Tetragonal TaSnS8 from first principles

TaSnS8 was derived from TaNbTe8 (P422; itself made from TaTe4 by substitution) by replacing Te by S, then replacing Nb by Sn.

How was it computed?
VASP relaxed the cell in PBE, with PBE PAW potentials (S, Sn_d, Ta_pv), a 500 eV cutoff, Gaussian smearing of 0.1 eV. A copy was also relaxed with the machine-learned potential PET-OMat-S.

Computing times, on virtual CPUs of a shared server
Method | k-points | One run
PBE (VASP) | 6×6×5 | not given
MS2 (GPAW) | 6×6×5 | 4 min on 4 CPUs
PET-OMat-S | n/a | 1.3 s on 1 CPU
One run is the wall time to compute the 10-atom cell from scratch, at fixed geometry with those k-points, plus any analysis of its bands, orbitals and charges, which differs between methods.

The density of states is a broadened average over interpolated bands, and can be 20% or more from the value at the Fermi level itself. The formation energy's elemental references include the S8 molecule.

What does the calculation predict?
Method | Formation energy (eV/atom) | Volume per atom (Å³) | Bulk modulus (GPa) | Density of states at E_F (states/eV per atom)
PBE | −0.261 | 22.36 | n/a | 0.20
PET-OMat-S | −0.260 | 22.31 | 42 | n/a

It has no band gap in PBE, and the states at the Fermi level are mainly S p.

What is known of its stability?
At 0 K, PET-OMat-S finds no imaginary vibration in a supercell of 80 atoms.

Where are the atoms?
data_TaSnS8
_symmetry_space_group_name_H-M 'P422'
_symmetry_Int_Tables_number 89
_cell_length_a 5.57
_cell_length_b 5.57
_cell_length_c 7.205
_cell_angle_alpha 90
_cell_angle_beta 90
_cell_angle_gamma 90
loop_
_atom_site_label
_atom_site_fract_x
_atom_site_fract_y
_atom_site_fract_z
Sn1 0 0 0.5
S1 0.1167 0.3514 0.2136
Ta1 0 0 0